CoPd3Au2Sn8 (Pm)

This crystal was derived from Pd2AuSn4 (R-3m) by replacing 25% of the Pd by Ag in an ordered pattern, then replacing Ag by Co.

Structure relaxed by r2SCAN in our DFT code. Relaxed separately: the hybrid HSE06 (our DFT code), PBEsol (our DFT code) and the machine-learned potential PET-OMat-S.

Computing times, on virtual CPUs of a shared AMD EPYC server
Method | k-points | One run
r2SCAN (our DFT code) | 7×4×4 | 2.4 min on 2 CPUs
r2SCAN (VASP) | 7×4×4 | not given
PBEsol (our DFT code) | 7×4×4 | 2.6 min on 1 CPU
r2SCAN (our DFT code, second run) | 7×4×4 | 2.6 min on 1 CPU
HSE06 (our DFT code) | 7×4×4 | 2.4 min on 8 CPUs
PET-OMat-S | n/a | under 1 s on 1 CPU
One run is the wall time to compute the 14-atom cell from scratch, at fixed geometry with those k-points, plus any analysis of its bands, orbitals and charges, which differs between methods.

The properties listed below are for a state with no moment on Co. HSE06 tends to make a metal's bands too wide and its moments too large, so a GGA is often nearer to measurement. The density of states is a broadened average over interpolated bands, and can be 20% or more from the value at the Fermi level itself.

Method | Formation energy (eV/atom) | Volume per atom (Å³) | Bulk modulus (GPa) | Density of states within 0.4 eV of E_F (states/eV per atom)
r2SCAN | −0.254 | 21.26 | n/a | 0.38
HSE06 | −0.301 | 21.07 | n/a | 0.31
PBEsol | −0.349 | 20.90 | n/a | 0.41
PET-OMat-S | −0.305 | 21.99 | 77 | n/a

It has no band gap in r2SCAN. It has none in HSE06 either.

At 0 K, PET-OMat-S finds no imaginary vibration in a supercell of 28 atoms.

Monoclinic, Pm (No. 6), with a = 7.500 Å, b = 4.311 Å, c = 9.530 Å, β = 105.0°
Co 1b (0.600, 1/2, 0.296)
Pd 1a (0.099, 0, 0.298), 1b (0.403, 1/2, 0.704), 1a (0.899, 0, 0.701)
Sn 1b (0.698, 1/2, 0.588), 1a (0.197, 0, 0.594), 1b (0.312, 1/2, 0.396), 1a (0.786, 0, 0.392), 1a (0.398, 0, 0.168), 1b (0.878, 1/2, 0.164), 1a (0.615, 0, 0.845), 1b (0.115, 1/2, 0.845)
Au 1a (0.001, 0, 0.002), 1b (0.499, 1/2, 0.006)